Relaxed structures: Ti4CO5

Films of Ti4CO5 with (100) faces were cut to different thicknesses. Each has the bulk's composition, and bare surfaces. Indices refer to the conventional cell of the ordered crystal (C2/m). The in-plane lattice was held at the bulk's, and all atoms relaxed.

Ti4CO5 (C2/m), relaxed in PBEsol (our DFT code):
{"group": "C2/m", "cell": {"a": 12.589, "b": 2.966, "c": 5.916, "beta": 104.74}, "sites": [["C", "2a", 0, 0, 0], ["O", "2c", 0, 0, 0.5], ["O", "4i", 0.1619, 0.5, 0.3129], ["O", "4i", 0.1673, 0.5, 0.8672], ["Ti", "4i", 0.0047, 0.5, 0.7464], ["Ti", "4i", 0.1696, 0, 0.1159]]}

Ti4CO5 (C2/m), relaxed in LDA (CP2K):
{"group": "C2/m", "cell": {"a": 12.475, "b": 2.945, "c": 5.83, "beta": 105.67}, "sites": [["C", "2a", 0, 0, 0], ["O", "2c", 0, 0, 0.5], ["O", "4i", 0.164, 0.5, 0.3199], ["O", "4i", 0.1669, 0.5, 0.8692], ["Ti", "4i", 0.0037, 0.5, 0.7451], ["Ti", "4i", 0.1713, 0, 0.1211]]}

The (100) surface of Ti4CO5 (C2/m), 6.1 Å film, relaxed in r2SCAN (our DFT code):
10
Lattice="2.9866 0 0 0 5.9584 0 0 0 17.1298" pbc="T T F"
O 0 0.339 6.58
Ti 1.493 1.613 6.622
O 0 2.888 6.58
Ti 0 0.026 8.565
C 1.493 1.613 8.565
Ti 0 3.201 8.565
O 1.493 4.593 8.565
Ti 1.493 1.613 10.508
O 0 0.339 10.55
O 0 2.888 10.55

The (100) surface of Ti4CO5 (C2/m), 6.1 Å film, relaxed in PBEsol (our DFT code):
10
Lattice="2.9659 0 0 0 5.9162 0 0 0 17.1298" pbc="T T F"
O 0 0.327 6.579
Ti 1.483 1.602 6.625
O 0 2.877 6.579
Ti 0 0.036 8.565
C 1.483 1.602 8.565
Ti 0 3.168 8.565
O 1.483 4.56 8.565
Ti 1.483 1.602 10.505
O 0 0.327 10.551
O 0 2.877 10.551

The (100) surface of Ti4CO5 (C2/m), 6.1 Å film, relaxed in LDA (CP2K):
10
Lattice="2.9451 0 0 0 5.8302 0 0 0 17.1298" pbc="T T F"
O 0 0.314 6.599
Ti 1.473 1.579 6.636
O 0 2.844 6.599
Ti 0 0.029 8.565
C 1.473 1.579 8.565
Ti 0 3.129 8.565
O 1.473 4.494 8.565
O 0 0.314 10.531
Ti 1.473 1.579 10.494
O 0 2.844 10.531

The (100) surface of Ti4CO5 (C2/m), 12.2 Å film, relaxed in r2SCAN (our DFT code):
20
Lattice="2.9866 0 0 0 5.9584 0 0 0 23.2172" pbc="T T F"
O 0 0.328 6.554
Ti 1.493 1.599 6.631
O 0 2.877 6.608
Ti 0 0 8.515
C 1.493 1.552 8.59
Ti 0 3.121 8.59
O 1.493 4.534 8.578
O 0 0.252 10.558
Ti 1.493 1.428 10.644
O 0 2.892 10.597
O 1.493 1.948 12.62
Ti 0 3.413 12.573
O 1.493 4.588 12.659
O 0 0.306 14.639
Ti 1.493 1.72 14.627
C 0 3.288 14.627
Ti 1.493 4.841 14.702
O 1.493 1.964 16.609
Ti 0 3.241 16.586
O 1.493 4.513 16.663

The (100) surface of Ti4CO5 (C2/m), 12.2 Å film, relaxed in PBEsol (our DFT code):
20
Lattice="2.9659 0 0 0 5.9162 0 0 0 23.2172" pbc="T T F"
O 0 0.326 6.565
Ti 1.483 1.6 6.644
O 0 2.875 6.614
Ti 0 0.011 8.524
C 1.483 1.552 8.597
Ti 0 3.106 8.597
O 1.483 4.512 8.582
O 0 0.25 10.555
Ti 1.483 1.435 10.641
O 0 2.893 10.598
O 1.483 1.913 12.619
Ti 0 3.371 12.577
O 1.483 4.556 12.662
O 0 0.294 14.635
Ti 1.483 1.7 14.62
C 0 3.254 14.62
Ti 1.483 4.795 14.693
O 1.483 1.931 16.604
Ti 0 3.206 16.573
O 1.483 4.48 16.652

The (100) surface of Ti4CO5 (C2/m), 12.2 Å film, relaxed in LDA (CP2K):
20
Lattice="2.9451 0 0 0 5.8302 0 0 0 23.2172" pbc="T T F"
O 0 0.268 6.627
Ti 1.473 1.533 6.691
O 0 2.8 6.666
C 1.473 1.492 8.634
Ti 0 3.029 8.63
O 1.473 4.409 8.624
Ti 0 5.797 8.569
O 0 0.204 10.585
O 0 2.829 10.608
Ti 1.473 1.382 10.67
Ti 0 3.354 12.548
O 1.473 1.907 12.61
O 1.473 4.532 12.632
O 0 0.327 14.594
Ti 1.473 1.708 14.587
C 0 3.244 14.583
Ti 1.473 4.769 14.648
Ti 0 3.203 16.526
O 1.473 1.937 16.551
O 1.473 4.468 16.59

The (100) surface of Ti4CO5 (C2/m), 18.3 Å film, relaxed in r2SCAN (our DFT code):
30
Lattice="2.9866 0 0 0 5.9584 0 0 0 29.3046" pbc="T T F"
O 0 0.319 6.546
Ti 1.493 1.595 6.623
O 0 2.868 6.601
Ti 0 5.947 8.504
C 1.493 1.542 8.581
Ti 0 3.109 8.59
O 1.493 4.524 8.568
O 0 0.239 10.543
Ti 1.493 1.416 10.637
O 0 2.879 10.589
O 1.493 1.908 12.61
Ti 0 3.373 12.584
O 1.493 4.555 12.668
Ti 1.493 1.698 14.598
O 0 0.248 14.652
C 0 3.227 14.652
Ti 1.493 4.756 14.707
O 1.493 1.899 16.637
Ti 0 3.081 16.721
O 1.493 4.546 16.695
O 0 3.574 18.716
Ti 1.493 5.038 18.668
O 0 0.257 18.761
O 1.493 1.929 20.736
Ti 0 3.344 20.715
C 1.493 4.912 20.724
Ti 0 0.507 20.801
O 0 3.586 22.704
Ti 1.493 4.859 22.682
O 0 0.176 22.758

The (100) surface of Ti4CO5 (C2/m), 18.3 Å film, relaxed in PBEsol (our DFT code):
30
Lattice="2.9659 0 0 0 5.9162 0 0 0 29.3046" pbc="T T F"
O 0 0.316 6.567
Ti 1.483 1.593 6.644
O 0 2.865 6.616
Ti 0 0 8.524
C 1.483 1.542 8.596
Ti 0 3.095 8.604
O 1.483 4.502 8.582
O 0 0.24 10.551
Ti 1.483 1.427 10.645
O 0 2.885 10.598
O 1.483 1.877 12.617
Ti 0 3.339 12.591
O 1.483 4.531 12.671
Ti 1.483 1.689 14.604
O 0 0.246 14.652
C 0 3.204 14.652
Ti 1.483 4.719 14.701
O 1.483 1.877 16.634
Ti 0 3.069 16.714
O 1.483 4.531 16.687
O 0 3.523 18.706
Ti 1.483 4.981 18.66
O 0 0.252 18.754
O 1.483 1.906 20.723
Ti 0 3.313 20.701
C 1.483 4.866 20.708
Ti 0 0.492 20.78
O 0 0.176 22.738
O 0 3.543 22.688
Ti 1.483 4.815 22.66

The (100) surface of Ti4CO5 (C2/m), 18.3 Å film, relaxed in LDA (CP2K):
30
Lattice="2.9451 0 0 0 5.8302 0 0 0 29.3046" pbc="T T F"
O 0 0.233 6.664
Ti 1.473 1.501 6.73
O 0 2.764 6.708
Ti 0 5.757 8.603
C 1.473 1.451 8.672
Ti 0 2.988 8.677
O 1.473 4.369 8.662
O 0 0.161 10.617
O 0 2.786 10.647
Ti 1.473 1.338 10.712
O 1.473 1.835 12.646
Ti 0 3.288 12.6
O 1.473 4.471 12.678
Ti 1.473 1.659 14.611
O 0 0.242 14.652
C 0 3.157 14.652
Ti 1.473 4.656 14.694
O 1.473 1.843 16.627
Ti 0 3.027 16.705
O 1.473 4.48 16.659
Ti 1.473 4.977 18.593
O 0 0.324 18.688
O 0 3.529 18.657
O 1.473 1.945 20.643
Ti 0 3.327 20.628
C 1.473 4.863 20.633
Ti 0 0.558 20.701
O 0 0.251 22.641
O 0 3.551 22.596
Ti 1.473 4.814 22.575
